Hf4GePN2 (P-6m2)

The starting structure is a calculated one from the Open Quantum Materials Database.

How was it computed?
The geometry is from r2SCAN (our DFT code, 500 eV cutoff) under symmetry constraints. Values from PBEsol (our DFT code) and the machine-learned potential PET-MAD-S 1.6 follow a separate relaxation.

Computing times, on virtual CPUs of a shared AMD EPYC server
Method | k-points | One run
r2SCAN (our DFT code) | 13×13×3 | 76 s on 1 CPU
r2SCAN (VASP) | 13×13×3 | not given
PBEsol (our DFT code) | 13×13×3 | 42 s on 1 CPU
v2-sregTM (VASP) | 13×13×3 | not given
r2SCAN+SOC (our DFT code) | 13×13×3 | 2.6 min on 1 CPU
HSE06 (our DFT code) | 12×12×3 | 40 s on 8 CPUs
PET-MAD-S 1.6 | n/a | under 1 s on 1 CPU
One run is the wall time to compute the 8-atom cell from scratch, at fixed geometry with those k-points, plus any analysis of its bands, orbitals and charges, which differs between methods.

The formation energy's elemental references include orthorhombic P. The density of states is a broadened average over interpolated bands, and can be 20% or more from the value at the Fermi level itself.

What does the calculation predict?
Property | Method and value
Formation energy (eV/atom) | r2SCAN gives −1.366, PBEsol gives −1.388, PET-MAD-S 1.6 gives −1.417
Volume per atom (Å³) | r2SCAN gives 14.90, PBEsol gives 14.61, PET-MAD-S 1.6 gives 14.94
Bulk modulus (GPa) | PBEsol gives 193, PET-MAD-S 1.6 gives 183
Density of states at E_F (states/eV per atom) | r2SCAN gives 0.25, PBEsol gives 0.25
Highest phonon at Γ (cm⁻¹) | PBEsol gives 523, PET-MAD-S 1.6 gives 494

It has no band gap in r2SCAN, and the states at the Fermi level are mainly Hf d. It has none in HSE06 either.

What is known of its stability?
At 0 K, PBEsol finds no imaginary vibration at the zone centre.

Where are the atoms?
The crystal is hexagonal (P-6m2). Its primitive cell in extended XYZ format, in Å:
8
Lattice="3.3192 0 0 -1.6596 2.8745 0 0 0 12.4956" pbc="T T T"
N 1.66 0.958 3.242
N 1.66 0.958 9.254
P 0 1.916 6.248
Ge 0 0 0
Hf 0 0 4.488
Hf 0 0 8.008
Hf 0 1.916 2.039
Hf 0 1.916 10.456